Relaxed structures: CsNaPdH2

Biaxial strain was applied to CsNaPdH2 in the (001) plane. Positive strain is tensile. Indices refer to the conventional cell of the ordered crystal (I4mm). The atoms and the rest of the lattice relaxed, so that the only stress is the imposed one.

CsNaPdH2 (I4mm), relaxed in PBEsol (our DFT code):
{"group": "I4mm", "cell": {"a": 3.892, "c": 14.243}, "sites": [["Cs", "2a", 0, 0, 0.015], ["H", "2a", 0, 0, 0.225], ["H", "2a", 0, 0, 0.4593], ["Na", "2a", 0, 0, 0.7681], ["Pd", "2a", 0, 0, 0.3417]]}

CsNaPdH2 (I4mm), relaxed in r2SCAN+D3(BJ)-ATM (our DFT code):
{"group": "I4mm", "cell": {"a": 3.897, "c": 14.385}, "sites": [["Cs", "2a", 0, 0, 0.0175], ["H", "2a", 0, 0, 0.2246], ["H", "2a", 0, 0, 0.4568], ["Na", "2a", 0, 0, 0.7701], ["Pd", "2a", 0, 0, 0.34]]}

CsNaPdH2 (I4mm), relaxed in LDA (SIESTA):
{"group": "I4mm", "cell": {"a": 3.792, "c": 14.016}, "sites": [["Cs", "2a", 0, 0, 0.0164], ["H", "2a", 0, 0, 0.2232], ["H", "2a", 0, 0, 0.4604], ["Na", "2a", 0, 0, 0.7674], ["Pd", "2a", 0, 0, 0.3416]]}

CsNaPdH2 (I4mm), -1.5% biaxial strain in the (001) plane, relaxed in r2SCAN (our DFT code):
{"group": "I4mm", "cell": {"a": 3.879, "c": 14.583}, "sites": [["Cs", "2a", 0, 0, 0.0172], ["H", "2a", 0, 0, 0.2258], ["H", "2a", 0, 0, 0.4552], ["Na", "2a", 0, 0, 0.7707], ["Pd", "2a", 0, 0, 0.3401]]}

CsNaPdH2 (I4mm), -1.5% biaxial strain in the (001) plane, relaxed in PBEsol (our DFT code):
{"group": "I4mm", "cell": {"a": 3.834, "c": 14.334}, "sites": [["Cs", "2a", 0, 0, 0.016], ["H", "2a", 0, 0, 0.2256], ["H", "2a", 0, 0, 0.4584], ["Na", "2a", 0, 0, 0.7673], ["Pd", "2a", 0, 0, 0.3417]]}

CsNaPdH2 (I4mm), -1.5% biaxial strain in the (001) plane, relaxed in r2SCAN+D3(BJ)-ATM (our DFT code):
{"group": "I4mm", "cell": {"a": 3.839, "c": 14.472}, "sites": [["Cs", "2a", 0, 0, 0.0186], ["H", "2a", 0, 0, 0.2251], ["H", "2a", 0, 0, 0.4559], ["Na", "2a", 0, 0, 0.7694], ["Pd", "2a", 0, 0, 0.3401]]}

CsNaPdH2 (I4mm), -1.5% biaxial strain in the (001) plane, relaxed in LDA (SIESTA):
{"group": "I4mm", "cell": {"a": 3.735, "c": 14.115}, "sites": [["Cs", "2a", 0, 0, 0.0176], ["H", "2a", 0, 0, 0.2239], ["H", "2a", 0, 0, 0.4594], ["Na", "2a", 0, 0, 0.7666], ["Pd", "2a", 0, 0, 0.3417]]}

CsNaPdH2 (I4mm), -0.75% biaxial strain in the (001) plane, relaxed in r2SCAN (our DFT code):
{"group": "I4mm", "cell": {"a": 3.909, "c": 14.54}, "sites": [["Cs", "2a", 0, 0, 0.0168], ["H", "2a", 0, 0, 0.2256], ["H", "2a", 0, 0, 0.4556], ["Na", "2a", 0, 0, 0.7711], ["Pd", "2a", 0, 0, 0.34]]}

CsNaPdH2 (I4mm), -0.75% biaxial strain in the (001) plane, relaxed in PBEsol (our DFT code):
{"group": "I4mm", "cell": {"a": 3.863, "c": 14.288}, "sites": [["Cs", "2a", 0, 0, 0.0155], ["H", "2a", 0, 0, 0.2253], ["H", "2a", 0, 0, 0.4588], ["Na", "2a", 0, 0, 0.7677], ["Pd", "2a", 0, 0, 0.3417]]}

CsNaPdH2 (I4mm), -0.75% biaxial strain in the (001) plane, relaxed in r2SCAN+D3(BJ)-ATM (our DFT code):
{"group": "I4mm", "cell": {"a": 3.868, "c": 14.428}, "sites": [["Cs", "2a", 0, 0, 0.0181], ["H", "2a", 0, 0, 0.2248], ["H", "2a", 0, 0, 0.4563], ["Na", "2a", 0, 0, 0.7698], ["Pd", "2a", 0, 0, 0.3401]]}

CsNaPdH2 (I4mm), -0.75% biaxial strain in the (001) plane, relaxed in LDA (SIESTA):
{"group": "I4mm", "cell": {"a": 3.763, "c": 14.064}, "sites": [["Cs", "2a", 0, 0, 0.017], ["H", "2a", 0, 0, 0.2236], ["H", "2a", 0, 0, 0.4599], ["Na", "2a", 0, 0, 0.767], ["Pd", "2a", 0, 0, 0.3416]]}

CsNaPdH2 (I4mm), +0.75% biaxial strain in the (001) plane, relaxed in r2SCAN (our DFT code):
{"group": "I4mm", "cell": {"a": 3.968, "c": 14.454}, "sites": [["Cs", "2a", 0, 0, 0.0158], ["H", "2a", 0, 0, 0.2251], ["H", "2a", 0, 0, 0.4565], ["Na", "2a", 0, 0, 0.7716], ["Pd", "2a", 0, 0, 0.34]]}

CsNaPdH2 (I4mm), +0.75% biaxial strain in the (001) plane, relaxed in PBEsol (our DFT code):
{"group": "I4mm", "cell": {"a": 3.921, "c": 14.2}, "sites": [["Cs", "2a", 0, 0, 0.0146], ["H", "2a", 0, 0, 0.2248], ["H", "2a", 0, 0, 0.4598], ["Na", "2a", 0, 0, 0.7683], ["Pd", "2a", 0, 0, 0.3416]]}

CsNaPdH2 (I4mm), +0.75% biaxial strain in the (001) plane, relaxed in r2SCAN+D3(BJ)-ATM (our DFT code):
{"group": "I4mm", "cell": {"a": 3.927, "c": 14.342}, "sites": [["Cs", "2a", 0, 0, 0.017], ["H", "2a", 0, 0, 0.2244], ["H", "2a", 0, 0, 0.4572], ["Na", "2a", 0, 0, 0.7704], ["Pd", "2a", 0, 0, 0.34]]}

CsNaPdH2 (I4mm), +0.75% biaxial strain in the (001) plane, relaxed in LDA (SIESTA):
{"group": "I4mm", "cell": {"a": 3.82, "c": 13.967}, "sites": [["Cs", "2a", 0, 0, 0.0158], ["H", "2a", 0, 0, 0.2229], ["H", "2a", 0, 0, 0.461], ["Na", "2a", 0, 0, 0.7677], ["Pd", "2a", 0, 0, 0.3416]]}

CsNaPdH2 (I4mm), +1.5% biaxial strain in the (001) plane, relaxed in r2SCAN (our DFT code):
{"group": "I4mm", "cell": {"a": 3.998, "c": 14.412}, "sites": [["Cs", "2a", 0, 0, 0.0153], ["H", "2a", 0, 0, 0.2249], ["H", "2a", 0, 0, 0.457], ["Na", "2a", 0, 0, 0.7718], ["Pd", "2a", 0, 0, 0.34]]}

CsNaPdH2 (I4mm), +1.5% biaxial strain in the (001) plane, relaxed in PBEsol (our DFT code):
{"group": "I4mm", "cell": {"a": 3.951, "c": 14.156}, "sites": [["Cs", "2a", 0, 0, 0.0141], ["H", "2a", 0, 0, 0.2245], ["H", "2a", 0, 0, 0.4603], ["Na", "2a", 0, 0, 0.7686], ["Pd", "2a", 0, 0, 0.3416]]}

CsNaPdH2 (I4mm), +1.5% biaxial strain in the (001) plane, relaxed in r2SCAN+D3(BJ)-ATM (our DFT code):
{"group": "I4mm", "cell": {"a": 3.956, "c": 14.299}, "sites": [["Cs", "2a", 0, 0, 0.0165], ["H", "2a", 0, 0, 0.2242], ["H", "2a", 0, 0, 0.4577], ["Na", "2a", 0, 0, 0.7706], ["Pd", "2a", 0, 0, 0.3401]]}

CsNaPdH2 (I4mm), +1.5% biaxial strain in the (001) plane, relaxed in LDA (SIESTA):
{"group": "I4mm", "cell": {"a": 3.848, "c": 13.92}, "sites": [["Cs", "2a", 0, 0, 0.0153], ["H", "2a", 0, 0, 0.2227], ["H", "2a", 0, 0, 0.4616], ["Na", "2a", 0, 0, 0.768], ["Pd", "2a", 0, 0, 0.3416]]}

CsNaPdH2 (I4mm), +1.5% biaxial strain in the (001) plane, other dimensions held, relaxed in r2SCAN (our DFT code):
{"group": "I4mm", "cell": {"a": 3.998, "c": 14.497}, "sites": [["Cs", "2a", 0, 0, 0.0151], ["H", "2a", 0, 0, 0.2255], ["H", "2a", 0, 0, 0.4563], ["Na", "2a", 0, 0, 0.7722], ["Pd", "2a", 0, 0, 0.34]]}

CsNaPdH2 (I4mm), +1.5% biaxial strain in the (001) plane, other dimensions held, relaxed in PBEsol (our DFT code):
{"group": "I4mm", "cell": {"a": 3.951, "c": 14.243}, "sites": [["Cs", "2a", 0, 0, 0.0138], ["H", "2a", 0, 0, 0.2251], ["H", "2a", 0, 0, 0.4595], ["Na", "2a", 0, 0, 0.769], ["Pd", "2a", 0, 0, 0.3416]]}

CsNaPdH2 (I4mm), +1.5% biaxial strain in the (001) plane, other dimensions held, relaxed in r2SCAN+D3(BJ)-ATM (our DFT code):
{"group": "I4mm", "cell": {"a": 3.956, "c": 14.384}, "sites": [["Cs", "2a", 0, 0, 0.0163], ["H", "2a", 0, 0, 0.2247], ["H", "2a", 0, 0, 0.457], ["Na", "2a", 0, 0, 0.7711], ["Pd", "2a", 0, 0, 0.34]]}

CsNaPdH2 (I4mm), +1.5% biaxial strain in the (001) plane, other dimensions held, relaxed in LDA (SIESTA):
{"group": "I4mm", "cell": {"a": 3.848, "c": 14.016}, "sites": [["Cs", "2a", 0, 0, 0.015], ["H", "2a", 0, 0, 0.2233], ["H", "2a", 0, 0, 0.4607], ["Na", "2a", 0, 0, 0.7685], ["Pd", "2a", 0, 0, 0.3415]]}
